Crystal record: Ba2SrPb2Nb4O15 (P3m1)

Ba2SrPb2Nb4O15 was derived from Ba5Nb4O15 (P-3m1) by replacing 40% of the Ba by Sr in an ordered pattern, then replacing Sr by Pb, then replacing 33.3% of the Ba by Sr in an ordered pattern.

HSE06: hybrid DFT (VASP), gave the structure
r2SCAN: meta-GGA DFT (VASP), relaxed for itself

Computing times, on virtual CPUs of a shared Intel Xeon server
Method | k-points | One run
HSE06 (VASP) | 2×2×1 | 6.2 min on 8 CPUs
r2SCAN (VASP) | 4×4×2 | 5.2 min on 4 CPUs
mBEEF (VASP) | 4×4×2 | 6.1 min on 2 CPUs
r2SCANh (VASP) | 3×3×1 | 7.7 min on 12 CPUs
One run is the wall time to compute the 24-atom cell from scratch, at fixed geometry with those k-points, plus any analysis of its bands, orbitals and charges, which differs between methods. Semilocal runs correct the energies, forces and stresses of HSE06 (VASP) for a coarse k-mesh, and a single run's time leaves them out.

A machine-learned potential finds that this structure, once disturbed, distorts and gains at least 7 meV per atom. Spin-orbit coupling is left out of the properties listed below, though the crystal holds Pb. The HSE06 k-mesh is coarse, which can put its gap about 0.1 eV off.

Method | Band gap (eV) | Formation energy (eV/atom) | Volume per atom (Å³) | Harmonic-mean hole mass (m_e)
HSE06 | 4.19 | −2.705 | 13.78 | n/a
r2SCAN | 3.14 | −2.882 | 13.89 | 1.77

mBJ in the program VASP has no result, as it failed a test of convergence.

At 0 K, the machine-learned potential MACE-MPA-0 finds it unstable, with imaginary vibration at the zone centre (down to 79i cm⁻¹).

The crystal is trigonal (P3m1). Its primitive cell in extended XYZ format, in Å:
24
Lattice="5.7245 0 0 -2.8623 4.9576 0 0 0 11.6542" pbc="T T T"
O 0 4.947 0.076
O -1.422 2.484 0.076
O 1.422 2.484 0.076
O -1.431 4.131 4.503
O 4.315 0.814 7.119
O 0 1.653 4.503
O 2.862 3.33 7.119
O 1.431 4.131 4.503
O 1.41 0.814 7.119
O -1.436 4.134 9.5
O 4.277 0.836 2.293
O 0 1.647 9.5
O 2.862 3.286 2.293
O 1.436 4.134 9.5
O 1.448 0.836 2.293
Nb 0 0 3.65
Nb 0 0 7.935
Nb 0 3.305 10.452
Nb 2.862 1.653 1.238
Pb 0 0 11.564
Pb 0 3.305 6.284
Sr 0 3.305 2.42
Ba 2.862 1.653 9.178
Ba 2.862 1.653 5.004